Crystal record: Ti5B6 (Cmmm)

The starting structure is a calculated one, made by putting other elements into a structure from the Materials Project or the Crystallography Open Database and relaxing it with the learned potential PET-OMat.

VASP relaxed the cell in r2SCAN, with PBE PAW potentials (B, Ti_sv), a 520 eV cutoff, Gaussian smearing of 0.1 eV. A copy was also relaxed with PBEsol (VASP) and the machine-learned potential MACE-MPA-0.

Computing times, on virtual CPUs of a shared Intel Xeon server
Method | k-points | One run
r2SCAN (VASP) | 10×10×10 | not given
r2SCAN (GPAW) | 10×10×10 | 21 min on 8 CPUs
PBEsol (VASP) | 10×10×10 | not given
mBEEF (VASP) | 10×10×10 | not given
MACE-MPA-0 | n/a | under 1 s on 1 CPU
One run is the wall time to compute the 11-atom cell from scratch, at fixed geometry with those k-points, plus any analysis of its bands, orbitals and charges, which differs between methods.

The density of states is a broadened average over interpolated bands, and can be 20% or more from the value at the Fermi level itself.

The crystal is orthorhombic (Cmmm). Its primitive cell in POSCAR format:
Ti5B6
1.0
3.0406 0 0
0 0 3.2672
1.5203 -11.1154 0
B Ti
6 5
Direct
0.2721 0 0.4557
0.7279 0 0.5443
0.0815 0.5 0.8371
0.9185 0.5 0.1629
0.4603 0.5 0.0793
0.5397 0.5 0.9207
0 0 0
0.3856 0 0.2288
0.6144 0 0.7712
0.1947 0.5 0.6106
0.8053 0.5 0.3894

At 0 K, MACE-MPA-0 finds no imaginary vibration in a supercell of 44 atoms.

Formation energy (eV/atom): r2SCAN gives −0.952, PBEsol gives −0.952, MACE-MPA-0 gives −0.937
Volume per atom (Å³): r2SCAN gives 10.04, PBEsol gives 9.83, MACE-MPA-0 gives 9.94
Bulk modulus (GPa): MACE-MPA-0 gives 226
Density of states within 0.4 eV of E_F (states/eV per atom): r2SCAN gives 0.43, PBEsol gives 0.48

It has no band gap in r2SCAN, and the states at the Fermi level are mainly Ti d.